Crystal record: Ca3Co8Sb4 (Fm-3m)

The starting structure is that of Er3Pd8Sb4 (Fm-3m), with Pd replaced by Co, and Er replaced by Ca.

VASP relaxed the atoms and the lattice in PBE, with PBE PAW potentials (Ca_pv, Co, Sb), a 520 eV cutoff, Gaussian smearing of 0.1 eV and 4×4×4 k-points along the computed cell's own vectors. The spins are collinear and spin–orbit coupling is left out, so no moment has an orbital part. An atom's moment is the part within a sphere round it, so the atoms' moments needn't add up to the cell's. In a test, such moments on V to Ni lay typically 0.2 to 0.4 μB from measured ordered moments.

Computing times, on virtual CPUs of a shared server
Method | k-points | Work | Runs | Total CPU time
PBE (VASP) | 4×4×4 | 1 cell of 30 atoms, relaxed | 2 | 1.7 h
A total includes any relaxation, mostly from another method's geometry, and further runs for band edges, spin states, other properties or references, whose cells and meshes can differ.

The PBE formation energy is against the pure elements, each relaxed by the same method, and has no fitted corrections. In a test on known compounds, such values lay typically 0.05 eV per atom from measured enthalpies, and over 0.18 in one case of ten. It doesn't show whether the crystal is stable against other compounds.

Property | Method and value
Net spin moment of the 30-atom cell | PBE gives 15.61 μB
Formation energy | PBE gives −0.153 eV/atom
Volume | PBE gives 16.97 Å³ per atom

In PBE the state given has parallel spins, and no gap or one of under 0.1 eV. Its spins started with sizes of 2.5 μB on Co. The crystal was relaxed from a start with parallel spins. No other order was tried, so the true one is left open. The relaxation kept the symmetry of the atoms and their starting spins. Any distortions of under 0.02 Å were then averaged out.

The crystal is cubic (Fm-3m). Its 30-atom cell in POSCAR format:
Ca3Co8Sb4
1.0
0 6.3381 6.3381
6.3381 0 6.3381
6.3381 6.3381 0
Ca Co Sb
6 16 8
Direct
0.7314 0.7314 0.2686
0.2686 0.7314 0.2686
0.7314 0.2686 0.2686
0.2686 0.2686 0.7314
0.7314 0.2686 0.7314
0.2686 0.7314 0.7314
0.8701 0.8701 0.3897
0.8701 0.3897 0.8701
0.3897 0.8701 0.8701
0.8701 0.8701 0.8701
0.1299 0.1299 0.6103
0.1299 0.6103 0.1299
0.6103 0.1299 0.1299
0.1299 0.1299 0.1299
0.6811 0.6811 0.9566
0.6811 0.9566 0.6811
0.9566 0.6811 0.6811
0.6811 0.6811 0.6811
0.3189 0.3189 0.0434
0.3189 0.0434 0.3189
0.0434 0.3189 0.3189
0.3189 0.3189 0.3189
0 0 0.5
0.5 0 0.5
0 0.5 0.5
0.5 0.5 0
0 0.5 0
0.5 0 0
0.5 0.5 0.5
0 0 0

Spin moments in μB, in the same order of atoms:
PBE: −0.07 −0.07 −0.07 −0.07 −0.07 −0.07 0.93 0.93 0.93 0.93 0.93 0.93 0.93 0.93 1.11 1.11 1.11 1.11 1.11 1.11 1.11 1.11 −0.01 −0.01 −0.01 −0.01 −0.01 −0.01 0.14 0.01